Relaxed structures: ThOs2B2

The amount of Ir in ThOs2B2 was varied, by putting it in place of one Os atom in cells of 20 and 10 atoms. In each cell the atoms and the lattice relaxed.

Ir substituting for Os in ThOs2B2 (Fddd), 12.5% Ir, relaxed in r2SCAN:
20
Lattice="-3.5763 -5.4763 0.0078 -4.2622 2.79 -4.5507 4.2682 -2.7807 -4.5507" pbc="T T T"
B -1.767 -2.762 -7.412
Os -3.642 -3.461 -6.826
Os 0.071 -1.988 -6.827
Th -3.028 0.038 -6.81
B -3.556 -5.461 -6.205
B 1.227 -2.762 -5.19
B -4.829 -2.714 -5.157
Th 4.259 -2.774 -4.551
Os 1.184 -0.767 -4.551
Os -1.154 0.761 -4.551
Ir 1.321 -4.762 -4.547
Th -1.798 -2.725 -4.547
Os -4.888 -0.707 -4.547
B -0.548 -5.48 -3.903
B -3.027 0.045 -3.937
B 0 -0.016 -2.889
Os -1.721 -4.732 -2.267
Th -4.822 -2.71 -2.284
Os -1.866 -0.741 -2.268
B -1.752 -2.739 -1.681

Ir substituting for Os in ThOs2B2 (Fddd), 12.5% Ir, relaxed in PBEsol:
20
Lattice="-3.5518 -5.4388 0.0058 -4.2375 2.7722 -4.5236 4.2421 -2.7653 -4.5236" pbc="T T T"
B -1.757 -2.743 -7.362
Os -3.625 -3.435 -6.785
Os 0.075 -1.979 -6.788
Th -3.01 0.038 -6.771
B -3.532 -5.425 -6.18
B -4.798 -2.696 -5.117
B 1.218 -2.748 -5.147
Ir 1.32 -4.736 -4.521
Th 4.232 -2.758 -4.524
Th -1.786 -2.708 -4.521
Os 1.171 -0.76 -4.524
Os -4.862 -0.699 -4.521
Os -1.143 0.751 -4.524
B -0.541 -5.442 -3.894
B -3.008 0.045 -3.924
B 0 -0.017 -2.862
Os -1.705 -4.705 -2.254
Th -4.792 -2.691 -2.27
Os -1.86 -0.732 -2.256
B -1.742 -2.72 -1.679

Ir substituting for Os in ThOs2B2 (Fddd), 25% Ir, relaxed in r2SCAN:
10
Lattice="1.788 2.738 -4.5952 -1.7512 -2.6816 -4.5488 -2.5163 5.5087 -0.0232" pbc="T T T"
B -1.228 2.868 -8.51
Os -0.079 2.044 -6.87
Os -2.415 3.57 -6.87
B -2.42 5.562 -6.283
B -1.295 2.766 -5.229
Ir -1.121 0.773 -4.572
Th 1.769 2.751 -4.595
Os -1.314 4.764 -4.595
B -2.49 5.455 -2.908
Th -1.265 2.779 -2.298

Ir substituting for Os in ThOs2B2 (Fddd), 25% Ir, relaxed in PBEsol:
10
Lattice="1.7735 2.7157 -4.5681 -1.7382 -2.6617 -4.5237 -2.5076 5.4729 -0.0222" pbc="T T T"
B -1.223 2.853 -8.473
Os -0.09 2.034 -6.83
Os -2.401 3.544 -6.83
B -2.411 5.527 -6.253
B -1.295 2.742 -5.187
Th 1.752 2.73 -4.568
Os -1.315 4.733 -4.568
Ir -1.107 0.761 -4.546
B -2.483 5.416 -2.884
Th -1.26 2.76 -2.284
